Relaxed structures: PbSi2CGe2

Biaxial strain was applied to PbSi2CGe2 in the (11-20) plane. Positive strain is tensile. Indices refer to the conventional cell of the ordered crystal (P3m1). The atoms and the rest of the lattice relaxed, so that the only stress is the imposed one.

PbSi2CGe2 (P3m1), relaxed in r2SCAN (our DFT code):
{"group": "P3m1", "cell": {"a": 3.864, "c": 9.462}, "sites": [["C", "1a", 0, 0, 0.5532], ["Ge", "1b", "1/3", "2/3", 0.2655], ["Ge", "1c", "2/3", "1/3", 0.9264], ["Pb", "1c", "2/3", "1/3", 0.6371], ["Si", "1a", 0, 0, 0.3555], ["Si", "1b", "1/3", "2/3", 0.0122]]}

PbSi2CGe2 (P3m1), relaxed in PBEsol+D3(BJ) (VASP):
{"group": "P3m1", "cell": {"a": 3.837, "c": 9.401}, "sites": [["C", "1a", 0, 0, 0.5543], ["Ge", "1b", "1/3", "2/3", 0.2654], ["Ge", "1c", "2/3", "1/3", 0.9251], ["Pb", "1c", "2/3", "1/3", 0.637], ["Si", "1a", 0, 0, 0.3562], ["Si", "1b", "1/3", "2/3", 0.012]]}

PbSi2CGe2 (P3m1), relaxed in r2SCAN+rVV10 (our DFT code):
{"group": "P3m1", "cell": {"a": 3.851, "c": 9.433}, "sites": [["C", "1a", 0, 0, 0.5537], ["Ge", "1b", "1/3", "2/3", 0.2655], ["Ge", "1c", "2/3", "1/3", 0.926], ["Pb", "1c", "2/3", "1/3", 0.6373], ["Si", "1a", 0, 0, 0.3555], ["Si", "1b", "1/3", "2/3", 0.012]]}

PbSi2CGe2 (P3m1), relaxed in mBEEF (VASP):
{"group": "P3m1", "cell": {"a": 3.85, "c": 9.42}, "sites": [["C", "1a", 0, 0, 0.5534], ["Ge", "1b", "1/3", "2/3", 0.2664], ["Ge", "1c", "2/3", "1/3", 0.9259], ["Pb", "1c", "2/3", "1/3", 0.637], ["Si", "1a", 0, 0, 0.3554], ["Si", "1b", "1/3", "2/3", 0.0119]]}

PbSi2CGe2 (P3m1), relaxed in HSE06 (our DFT code):
{"group": "P3m1", "cell": {"a": 3.856, "c": 9.44}, "sites": [["C", "1a", 0, 0, 0.5547], ["Ge", "1b", "1/3", "2/3", 0.2658], ["Ge", "1c", "2/3", "1/3", 0.925], ["Pb", "1c", "2/3", "1/3", 0.6365], ["Si", "1a", 0, 0, 0.3562], ["Si", "1b", "1/3", "2/3", 0.0118]]}

PbSi2CGe2 (P3m1), relaxed in HISS (our DFT code):
{"group": "P3m1", "cell": {"a": 3.829, "c": 9.375}, "sites": [["C", "1a", 0, 0, 0.5554], ["Ge", "1b", "1/3", "2/3", 0.2657], ["Ge", "1c", "2/3", "1/3", 0.9244], ["Pb", "1c", "2/3", "1/3", 0.6369], ["Si", "1a", 0, 0, 0.3563], ["Si", "1b", "1/3", "2/3", 0.0114]]}

PbSi2CGe2 (P3m1), relaxed in WC (SIESTA):
{"group": "P3m1", "cell": {"a": 3.887, "c": 9.505}, "sites": [["C", "1a", 0, 0, 0.5542], ["Ge", "1b", "1/3", "2/3", 0.2659], ["Ge", "1c", "2/3", "1/3", 0.9254], ["Pb", "1c", "2/3", "1/3", 0.6367], ["Si", "1a", 0, 0, 0.3557], ["Si", "1b", "1/3", "2/3", 0.012]]}

PbSi2CGe2 (P3m1), +1% biaxial strain in the (11-20) plane, relaxed in r2SCAN (our DFT code):
{"group": "Cm", "cell": {"a": 6.759, "b": 3.847, "c": 9.556, "beta": 90.0}, "sites": [["C", "2a", 0.3332, 0, 0.5523], ["Ge", "2a", 0.0012, 0, 0.2656], ["Ge", "2a", 0.1674, 0.5, 0.9266], ["Pb", "2a", 0.1656, 0.5, 0.6368], ["Si", "2a", 0.3331, 0, 0.3559], ["Si", "2a", 0.4995, 0.5, 0.0128]]}

PbSi2CGe2 (P3m1), +1% biaxial strain in the (11-20) plane, relaxed in PBEsol (our DFT code):
{"group": "Cm", "cell": {"a": 6.74, "b": 3.835, "c": 9.541, "beta": 90.02}, "sites": [["C", "2a", 0.3333, 0, 0.4466], ["Ge", "2a", 0.0015, 0, 0.7345], ["Ge", "2a", 0.1674, 0.5, 0.0746], ["Pb", "2a", 0.1654, 0.5, 0.3637], ["Si", "2a", 0.3331, 0, 0.6434], ["Si", "2a", 0.4993, 0.5, 0.9873]]}

PbSi2CGe2 (P3m1), +1% biaxial strain in the (11-20) plane, relaxed in PBEsol+D3(BJ) (VASP):
{"group": "Cm", "cell": {"a": 6.713, "b": 3.817, "c": 9.496, "beta": 90.0}, "sites": [["C", "2a", 0.3333, 0, 0.5534], ["Ge", "2a", 0.0016, 0, 0.2653], ["Ge", "2a", 0.1674, 0.5, 0.9251], ["Pb", "2a", 0.1653, 0.5, 0.6369], ["Si", "2a", 0.3331, 0, 0.3566], ["Si", "2a", 0.4992, 0.5, 0.0127]]}

PbSi2CGe2 (P3m1), +1% biaxial strain in the (11-20) plane, relaxed in r2SCAN+rVV10 (our DFT code):
{"group": "Cm", "cell": {"a": 6.738, "b": 3.834, "c": 9.524, "beta": 90.0}, "sites": [["C", "2a", 0.3333, 0, 0.5528], ["Ge", "2a", 0.0013, 0, 0.2654], ["Ge", "2a", 0.1675, 0.5, 0.9261], ["Pb", "2a", 0.1655, 0.5, 0.6371], ["Si", "2a", 0.3331, 0, 0.3559], ["Si", "2a", 0.4994, 0.5, 0.0126]]}

PbSi2CGe2 (P3m1), +1% biaxial strain in the (11-20) plane, relaxed in mBEEF (VASP):
{"group": "Cm", "cell": {"a": 6.735, "b": 3.835, "c": 9.512, "beta": 90.0}, "sites": [["C", "2a", 0.3311, 0, 0.5525], ["Ge", "2a", 0.0046, 0, 0.2661], ["Ge", "2a", 0.1669, 0.5, 0.9264], ["Pb", "2a", 0.1631, 0.5, 0.6368], ["Si", "2a", 0.3353, 0, 0.3557], ["Si", "2a", 0.499, 0.5, 0.0125]]}

PbSi2CGe2 (P3m1), +1% biaxial strain in the (11-20) plane, relaxed in HSE06 (our DFT code):
{"group": "Cm", "cell": {"a": 6.745, "b": 3.84, "c": 9.534, "beta": 90.0}, "sites": [["C", "2a", 0.3332, 0, 0.4462], ["Ge", "2a", 0.0012, 0, 0.7341], ["Ge", "2a", 0.1673, 0.5, 0.0748], ["Pb", "2a", 0.1658, 0.5, 0.3637], ["Si", "2a", 0.3332, 0, 0.6435], ["Si", "2a", 0.4994, 0.5, 0.9876]]}

PbSi2CGe2 (P3m1), +1% biaxial strain in the (11-20) plane, relaxed in HISS (our DFT code):
{"group": "Cm", "cell": {"a": 6.699, "b": 3.813, "c": 9.467, "beta": 90.0}, "sites": [["C", "2a", 0.3333, 0, 0.5545], ["Ge", "2a", 0.0012, 0, 0.2657], ["Ge", "2a", 0.1673, 0.5, 0.9245], ["Pb", "2a", 0.1658, 0.5, 0.6367], ["Si", "2a", 0.3332, 0, 0.3566], ["Si", "2a", 0.4993, 0.5, 0.0119]]}

PbSi2CGe2 (P3m1), +1% biaxial strain in the (11-20) plane, relaxed in WC (SIESTA):
{"group": "Cm", "cell": {"a": 6.799, "b": 3.868, "c": 9.6, "beta": 90.0}, "sites": [["C", "2a", 0.3334, 0, 0.4466], ["Ge", "2a", 0.0015, 0, 0.7342], ["Ge", "2a", 0.1672, 0.5, 0.0745], ["Pb", "2a", 0.1656, 0.5, 0.3635], ["Si", "2a", 0.3332, 0, 0.6438], ["Si", "2a", 0.4991, 0.5, 0.9874]]}

PbSi2CGe2 (P3m1), +2% biaxial strain in the (11-20) plane, relaxed in r2SCAN (our DFT code):
{"group": "Cm", "cell": {"a": 6.826, "b": 3.832, "c": 9.651, "beta": 90.0}, "sites": [["C", "2a", 0.3331, 0, 0.5513], ["Ge", "2a", 0.0022, 0, 0.2656], ["Ge", "2a", 0.168, 0.5, 0.9269], ["Pb", "2a", 0.1648, 0.5, 0.6364], ["Si", "2a", 0.3328, 0, 0.3563], ["Si", "2a", 0.499, 0.5, 0.0134]]}

PbSi2CGe2 (P3m1), +2% biaxial strain in the (11-20) plane, relaxed in PBEsol (our DFT code):
{"group": "Cm", "cell": {"a": 6.807, "b": 3.817, "c": 9.636, "beta": 90.02}, "sites": [["C", "2a", 0.3332, 0, 0.4476], ["Ge", "2a", 0.0028, 0, 0.7345], ["Ge", "2a", 0.168, 0.5, 0.0744], ["Pb", "2a", 0.1644, 0.5, 0.364], ["Si", "2a", 0.3328, 0, 0.6429], ["Si", "2a", 0.4987, 0.5, 0.9866]]}

PbSi2CGe2 (P3m1), +2% biaxial strain in the (11-20) plane, relaxed in PBEsol+D3(BJ) (VASP):
{"group": "Cm", "cell": {"a": 6.779, "b": 3.798, "c": 9.59, "beta": 90.0}, "sites": [["C", "2a", 0.3333, 0, 0.4475], ["Ge", "2a", 0.0031, 0, 0.7347], ["Ge", "2a", 0.1681, 0.5, 0.0748], ["Pb", "2a", 0.1641, 0.5, 0.3633], ["Si", "2a", 0.3329, 0, 0.6429], ["Si", "2a", 0.4985, 0.5, 0.9867]]}

PbSi2CGe2 (P3m1), +2% biaxial strain in the (11-20) plane, relaxed in r2SCAN+rVV10 (our DFT code):
{"group": "Cm", "cell": {"a": 6.805, "b": 3.818, "c": 9.619, "beta": 90.0}, "sites": [["C", "2a", 0.3332, 0, 0.4481], ["Ge", "2a", 0.0024, 0, 0.7345], ["Ge", "2a", 0.1681, 0.5, 0.0737], ["Pb", "2a", 0.1645, 0.5, 0.3633], ["Si", "2a", 0.3328, 0, 0.6436], ["Si", "2a", 0.499, 0.5, 0.9868]]}

PbSi2CGe2 (P3m1), +2% biaxial strain in the (11-20) plane, relaxed in mBEEF (VASP):
{"group": "Cm", "cell": {"a": 6.802, "b": 3.826, "c": 9.606, "beta": 90.0}, "sites": [["C", "2a", 0.3329, 0, 0.4488], ["Ge", "2a", 0.0025, 0, 0.7327], ["Ge", "2a", 0.1676, 0.5, 0.0735], ["Pb", "2a", 0.1648, 0.5, 0.3641], ["Si", "2a", 0.3332, 0, 0.6441], ["Si", "2a", 0.499, 0.5, 0.9868]]}

PbSi2CGe2 (P3m1), +2% biaxial strain in the (11-20) plane, relaxed in HSE06 (our DFT code):
{"group": "Cm", "cell": {"a": 6.811, "b": 3.826, "c": 9.629, "beta": 90.0}, "sites": [["C", "2a", 0.3332, 0, 0.4472], ["Ge", "2a", 0.002, 0, 0.734], ["Ge", "2a", 0.1678, 0.5, 0.0746], ["Pb", "2a", 0.1651, 0.5, 0.364], ["Si", "2a", 0.333, 0, 0.6431], ["Si", "2a", 0.4989, 0.5, 0.9871]]}

PbSi2CGe2 (P3m1), +2% biaxial strain in the (11-20) plane, relaxed in HISS (our DFT code):
{"group": "Cm", "cell": {"a": 6.766, "b": 3.8, "c": 9.56, "beta": 90.0}, "sites": [["C", "2a", 0.3332, 0, 0.4463], ["Ge", "2a", 0.002, 0, 0.7342], ["Ge", "2a", 0.1678, 0.5, 0.0752], ["Pb", "2a", 0.1652, 0.5, 0.3636], ["Si", "2a", 0.333, 0, 0.6431], ["Si", "2a", 0.4988, 0.5, 0.9876]]}

PbSi2CGe2 (P3m1), +2% biaxial strain in the (11-20) plane, relaxed in WC (SIESTA):
{"group": "Cm", "cell": {"a": 6.867, "b": 3.851, "c": 9.695, "beta": 90.0}, "sites": [["C", "2a", 0.3333, 0, 0.4476], ["Ge", "2a", 0.0024, 0, 0.7342], ["Ge", "2a", 0.1683, 0.5, 0.0744], ["Pb", "2a", 0.1645, 0.5, 0.3638], ["Si", "2a", 0.3326, 0, 0.6433], ["Si", "2a", 0.4989, 0.5, 0.9868]]}

PbSi2CGe2 (P3m1), +3% biaxial strain in the (11-20) plane, relaxed in r2SCAN (our DFT code):
{"group": "Cm", "cell": {"a": 6.893, "b": 3.819, "c": 9.746, "beta": 90.0}, "sites": [["C", "2a", 0.333, 0, 0.5503], ["Ge", "2a", 0.0031, 0, 0.2657], ["Ge", "2a", 0.1686, 0.5, 0.9273], ["Pb", "2a", 0.1641, 0.5, 0.6359], ["Si", "2a", 0.3325, 0, 0.3568], ["Si", "2a", 0.4987, 0.5, 0.0141]]}

PbSi2CGe2 (P3m1), +3% biaxial strain in the (11-20) plane, relaxed in PBEsol (our DFT code):
{"group": "Cm", "cell": {"a": 6.874, "b": 3.802, "c": 9.73, "beta": 90.02}, "sites": [["C", "2a", 0.3332, 0, 0.4486], ["Ge", "2a", 0.0038, 0, 0.7346], ["Ge", "2a", 0.1686, 0.5, 0.074], ["Pb", "2a", 0.1636, 0.5, 0.3644], ["Si", "2a", 0.3326, 0, 0.6424], ["Si", "2a", 0.4981, 0.5, 0.986]]}

PbSi2CGe2 (P3m1), +3% biaxial strain in the (11-20) plane, relaxed in PBEsol+D3(BJ) (VASP):
{"group": "Cm", "cell": {"a": 6.846, "b": 3.782, "c": 9.684, "beta": 90.0}, "sites": [["C", "2a", 0.3333, 0, 0.4485], ["Ge", "2a", 0.0042, 0, 0.7348], ["Ge", "2a", 0.1687, 0.5, 0.0746], ["Pb", "2a", 0.1632, 0.5, 0.3636], ["Si", "2a", 0.3326, 0, 0.6424], ["Si", "2a", 0.498, 0.5, 0.9861]]}

PbSi2CGe2 (P3m1), +3% biaxial strain in the (11-20) plane, relaxed in r2SCAN+rVV10 (our DFT code):
{"group": "Cm", "cell": {"a": 6.871, "b": 3.804, "c": 9.713, "beta": 90.0}, "sites": [["C", "2a", 0.3331, 0, 0.5509], ["Ge", "2a", 0.0033, 0, 0.2655], ["Ge", "2a", 0.1687, 0.5, 0.9267], ["Pb", "2a", 0.1638, 0.5, 0.6363], ["Si", "2a", 0.3325, 0, 0.3568], ["Si", "2a", 0.4986, 0.5, 0.0138]]}

PbSi2CGe2 (P3m1), +3% biaxial strain in the (11-20) plane, relaxed in mBEEF (VASP):
{"group": "Cm", "cell": {"a": 6.868, "b": 3.813, "c": 9.701, "beta": 90.0}, "sites": [["C", "2a", 0.3329, 0, 0.5505], ["Ge", "2a", 0.0028, 0, 0.2662], ["Ge", "2a", 0.1684, 0.5, 0.9274], ["Pb", "2a", 0.1644, 0.5, 0.6359], ["Si", "2a", 0.3327, 0, 0.3562], ["Si", "2a", 0.4989, 0.5, 0.0137]]}

PbSi2CGe2 (P3m1), +3% biaxial strain in the (11-20) plane, relaxed in HSE06 (our DFT code):
{"group": "Cm", "cell": {"a": 6.878, "b": 3.814, "c": 9.723, "beta": 90.0}, "sites": [["C", "2a", 0.3331, 0, 0.5519], ["Ge", "2a", 0.0028, 0, 0.2661], ["Ge", "2a", 0.1683, 0.5, 0.9257], ["Pb", "2a", 0.1647, 0.5, 0.6355], ["Si", "2a", 0.3328, 0, 0.3573], ["Si", "2a", 0.4984, 0.5, 0.0135]]}

PbSi2CGe2 (P3m1), +3% biaxial strain in the (11-20) plane, relaxed in HISS (our DFT code):
{"group": "Cm", "cell": {"a": 6.832, "b": 3.789, "c": 9.654, "beta": 90.0}, "sites": [["C", "2a", 0.3329, 0, 0.4473], ["Ge", "2a", 0.0026, 0, 0.734], ["Ge", "2a", 0.1684, 0.5, 0.0749], ["Pb", "2a", 0.1648, 0.5, 0.364], ["Si", "2a", 0.3328, 0, 0.6428], ["Si", "2a", 0.4986, 0.5, 0.987]]}

PbSi2CGe2 (P3m1), +3% biaxial strain in the (11-20) plane, relaxed in WC (SIESTA):
{"group": "Cm", "cell": {"a": 6.934, "b": 3.835, "c": 9.79, "beta": 90.0}, "sites": [["C", "2a", 0.3333, 0, 0.5514], ["Ge", "2a", 0.0037, 0, 0.2657], ["Ge", "2a", 0.1686, 0.5, 0.9259], ["Pb", "2a", 0.1637, 0.5, 0.636], ["Si", "2a", 0.3325, 0, 0.3572], ["Si", "2a", 0.4982, 0.5, 0.0138]]}

PbSi2CGe2 (P3m1), +3% biaxial strain in the (11-20) plane, other dimensions held, relaxed in r2SCAN (our DFT code):
{"group": "Cm", "cell": {"a": 6.893, "b": 3.864, "c": 9.746, "beta": 90.0}, "sites": [["C", "2a", 0.3331, 0, 0.5502], ["Ge", "2a", 0.0022, 0, 0.266], ["Ge", "2a", 0.1681, 0.5, 0.9277], ["Pb", "2a", 0.1649, 0.5, 0.6356], ["Si", "2a", 0.3327, 0, 0.3565], ["Si", "2a", 0.4991, 0.5, 0.0139]]}

PbSi2CGe2 (P3m1), +3% biaxial strain in the (11-20) plane, other dimensions held, relaxed in PBEsol (our DFT code):
{"group": "Cm", "cell": {"a": 6.874, "b": 3.854, "c": 9.73, "beta": 90.02}, "sites": [["C", "2a", 0.3332, 0, 0.4487], ["Ge", "2a", 0.0026, 0, 0.7342], ["Ge", "2a", 0.168, 0.5, 0.0735], ["Pb", "2a", 0.1646, 0.5, 0.3648], ["Si", "2a", 0.3328, 0, 0.6426], ["Si", "2a", 0.4988, 0.5, 0.9862]]}

PbSi2CGe2 (P3m1), +3% biaxial strain in the (11-20) plane, other dimensions held, relaxed in PBEsol+D3(BJ) (VASP):
{"group": "Cm", "cell": {"a": 6.846, "b": 3.837, "c": 9.684, "beta": 90.0}, "sites": [["C", "2a", 0.3333, 0, 0.4485], ["Ge", "2a", 0.0028, 0, 0.7343], ["Ge", "2a", 0.168, 0.5, 0.074], ["Pb", "2a", 0.1644, 0.5, 0.3641], ["Si", "2a", 0.3328, 0, 0.6427], ["Si", "2a", 0.4987, 0.5, 0.9864]]}

PbSi2CGe2 (P3m1), +3% biaxial strain in the (11-20) plane, other dimensions held, relaxed in r2SCAN+rVV10 (our DFT code):
{"group": "Cm", "cell": {"a": 6.871, "b": 3.852, "c": 9.713, "beta": 90.0}, "sites": [["C", "2a", 0.3331, 0, 0.5508], ["Ge", "2a", 0.0023, 0, 0.2659], ["Ge", "2a", 0.1681, 0.5, 0.9271], ["Pb", "2a", 0.1647, 0.5, 0.6359], ["Si", "2a", 0.3327, 0, 0.3565], ["Si", "2a", 0.499, 0.5, 0.0136]]}

PbSi2CGe2 (P3m1), +3% biaxial strain in the (11-20) plane, other dimensions held, relaxed in mBEEF (VASP):
{"group": "Cm", "cell": {"a": 6.868, "b": 3.85, "c": 9.701, "beta": 90.0}, "sites": [["C", "2a", 0.3323, 0, 0.5501], ["Ge", "2a", 0.002, 0, 0.268], ["Ge", "2a", 0.1689, 0.5, 0.9271], ["Pb", "2a", 0.1644, 0.5, 0.6351], ["Si", "2a", 0.3325, 0, 0.3562], ["Si", "2a", 0.4999, 0.5, 0.0137]]}

PbSi2CGe2 (P3m1), +3% biaxial strain in the (11-20) plane, other dimensions held, relaxed in HSE06 (our DFT code):
{"group": "Cm", "cell": {"a": 6.878, "b": 3.855, "c": 9.723, "beta": 90.0}, "sites": [["C", "2a", 0.3331, 0, 0.5518], ["Ge", "2a", 0.002, 0, 0.2664], ["Ge", "2a", 0.1679, 0.5, 0.9262], ["Pb", "2a", 0.1653, 0.5, 0.6352], ["Si", "2a", 0.3329, 0, 0.357], ["Si", "2a", 0.4989, 0.5, 0.0134]]}

PbSi2CGe2 (P3m1), +3% biaxial strain in the (11-20) plane, other dimensions held, relaxed in HISS (our DFT code):
{"group": "Cm", "cell": {"a": 6.832, "b": 3.83, "c": 9.654, "beta": 90.0}, "sites": [["C", "2a", 0.3331, 0, 0.4474], ["Ge", "2a", 0.0019, 0, 0.7337], ["Ge", "2a", 0.1678, 0.5, 0.0745], ["Pb", "2a", 0.1654, 0.5, 0.3642], ["Si", "2a", 0.3329, 0, 0.643], ["Si", "2a", 0.4989, 0.5, 0.9872]]}

PbSi2CGe2 (P3m1), +3% biaxial strain in the (11-20) plane, other dimensions held, relaxed in WC (SIESTA):
{"group": "Cm", "cell": {"a": 6.934, "b": 3.887, "c": 9.79, "beta": 90.0}, "sites": [["C", "2a", 0.3334, 0, 0.5513], ["Ge", "2a", 0.0026, 0, 0.2661], ["Ge", "2a", 0.1679, 0.5, 0.9265], ["Pb", "2a", 0.1647, 0.5, 0.6356], ["Si", "2a", 0.3328, 0, 0.3569], ["Si", "2a", 0.4987, 0.5, 0.0137]]}
